Computed properties of TaOsAs (F-43m)

This crystal was derived from TaOsSb (F-43m) by replacing Sb by As.

VASP relaxed the cell in r2SCAN, with PBE PAW potentials (As, Ta_pv, Os), a 450 eV cutoff, Gaussian smearing of 0.1 eV. That geometry also served for mTASK (VASP). A copy was also relaxed with PBEsol (VASP) and the machine-learned potential PET-OMat-S.

Computing times, on virtual CPUs of a shared Intel Xeon server
Method | k-points | One run
r2SCAN (VASP) | 11×11×11 | not given
r2SCAN (GPAW) | 11×11×11 | 81 s on 2 CPUs
PBEsol (VASP) | 11×11×11 | not given
mTASK (VASP) | 11×11×11 | not given
MS2 (GPAW) | 11×11×11 | 73 s on 2 CPUs
HSE06 (VASP) | 10×10×10 | not given
PET-OMat-S | n/a | under 1 s on 1 CPU
One run is the wall time to compute the 3-atom cell from scratch, at fixed geometry with those k-points, plus any analysis of its bands, orbitals and charges, which differs between methods. HSE06 (VASP) takes its exact exchange from every second k-point along each axis.

Spin-orbit coupling is left out of the properties listed below, though the crystal holds Os. mTASK is a more strongly nonlocal form of the meta-GGA TASK, made for the gaps of low-dimensional materials. The density of states is a broadened average over interpolated bands, and can be 20% or more from the value at the Fermi level itself.

data_TaOsAs
_symmetry_space_group_name_H-M 'F-43m'
_symmetry_Int_Tables_number 216
_cell_length_a 5.992
_cell_length_b 5.992
_cell_length_c 5.992
_cell_angle_alpha 90
_cell_angle_beta 90
_cell_angle_gamma 90
loop_
_atom_site_label
_atom_site_fract_x
_atom_site_fract_y
_atom_site_fract_z
As1 0 0 0.5
Ta1 0 0 0
Os1 0.25 0.25 0.25

Property | r2SCAN | PBEsol | PET-OMat-S | mTASK
Band gap (eV) | 0.00 | 0.00 | n/a | 0.19
Formation energy (eV/atom) | −0.375 | −0.247 | −0.235 | n/a
Volume per atom (Å³) | 17.92 | 17.72 | 18.27 | n/a
Bulk modulus (GPa) | n/a | 220 | 189 | n/a
Density of states at E_F (states/eV per atom) | 0.04 | 0.08 | n/a | n/a
Shear modulus (GPa) | n/a | 72 | 59 | n/a
Debye temperature from elasticity (K) | n/a | 292 | 266 | n/a
Highest phonon at Γ (cm⁻¹) | n/a | 204 | 186 | n/a

It has no band gap in r2SCAN.

At 0 K, PBEsol finds no imaginary vibration at the zone centre.